Computed properties of Sc2IrPd (P4/mmm)

Sc2IrPd was derived from Sc2RuPd (P4/mmm) by replacing Ru by Ir.

Method
We optimised the atoms and lattice with plane-wave r2SCAN in our DFT code, keeping the symmetry. For comparison we relaxed it with the hybrid HSE06 (our DFT code), PBEsol (our DFT code) and the machine-learned potential MACE-MPA-0.

Computing times, on virtual CPUs of a shared AMD EPYC server
Method | k-points | One run
r2SCAN (our DFT code) | 12×12×6 | 30 s on 1 CPU
r2SCAN (VASP) | 12×12×6 | not given
PBEsol (our DFT code) | 12×12×6 | 20 s on 1 CPU
r2SCAN+SOC (VASP) | 12×12×6 | not given
rMS-RPBEl (VASP) | 12×12×6 | not given
r2SCAN (our DFT code, second run) | 12×12×6 | 23 s on 1 CPU
HSE06 (our DFT code) | 10×10×5 | 32 s on 4 CPUs
HISS (our DFT code) | 10×10×5 | 31 s on 4 CPUs
RPA@PBEsol (VASP) | n/a | not given
MACE-MPA-0 | n/a | under 1 s on 1 CPU
One run is the wall time to compute the 4-atom cell from scratch, at fixed geometry with those k-points, plus any analysis of its bands, orbitals and charges, which differs between methods. The RPA's time for a cell covers about twenty starts of its program, on the primitive cell and several k-meshes, which count as one run.

The Fermi velocity is from interpolated bands, which at times puts it 10 to 20% too low. HSE06 tends to make a metal's bands too wide and its moments too large, so a GGA is often nearer to measurement. The density of states is a broadened average over interpolated bands, and can be 20% or more from the value at the Fermi level itself.

Structure
The crystal is tetragonal (P4/mmm). Its primitive cell in extended XYZ format, in Å:
4
Lattice="3.1687 0 0 0 3.1687 0 0 0 6.8507" pbc="T T T"
Sc 0 0 1.659
Sc 0 0 5.192
Ir 1.584 1.584 0
Pd 1.584 1.584 3.425

Properties
Property | r2SCAN | HSE06 | PBEsol | MACE-MPA-0
Formation energy (eV/atom) | −1.045 | −1.150 | −0.959 | −0.984
Volume per atom (Å³) | 17.20 | 17.21 | 16.79 | 17.45
Bulk modulus (GPa) | n/a | 144 | 148 | 131
Density of states at E_F (states/eV per atom) | 0.44 | 0.34 | 0.49 | n/a
Shear modulus (GPa) | n/a | 60 | 51 | 46
Debye temperature from elasticity (K) | n/a | 326 | 301 | 287
Highest phonon at Γ (cm⁻¹) | 299 | 315 | 298 | 266
Mean Fermi velocity (10⁵ m/s) | 6.0 | 7.2 | 5.5 | n/a

It has no band gap in r2SCAN. It has none in HSE06 or HISS either.

Stability
At 0 K, r2SCAN finds no imaginary vibration at the zone centre. The RPA's numerical error is about 5 meV per atom in a crystal with a clear gap and 15 in one without (40 in a magnetic metal), or at times three times that, so it doesn't resolve smaller differences. In RPA@PBEsol (VASP), at the r2SCAN geometry and so with some strain energy, this crystal's formation energy from the elements is −0.998 eV/atom.